Relaxed structures: SiO2

One point defect at a time was put into SiO2: O vacancy (site 1 of 2); O vacancy (site 2 of 2); Li interstitial. The perfect cell has 36 atoms. Its lattice was held, and the atoms relaxed.

A neutral Li interstitial in SiO2 (P6322), 36-atom cell, spin-polarized, relaxed in PBE:
{"group": "P321", "cell": {"a": 8.835, "c": 8.629}, "sites": [["Li", "1b", 0, 0, 0.5], ["O", "3e", 0, 0.3798, 0], ["O", "3f", 0, 0.7223, 0.5], ["O", "6g", 0.0483, 0.5228, 0.284], ["O", "6g", 0.1413, 0.285, 0.2306], ["O", "6g", 0.1908, 0.8056, 0.7615], ["Si", "6g", 0.0004, 0.6761, 0.3131], ["Si", "6g", 0.0008, 0.346, 0.814]]}
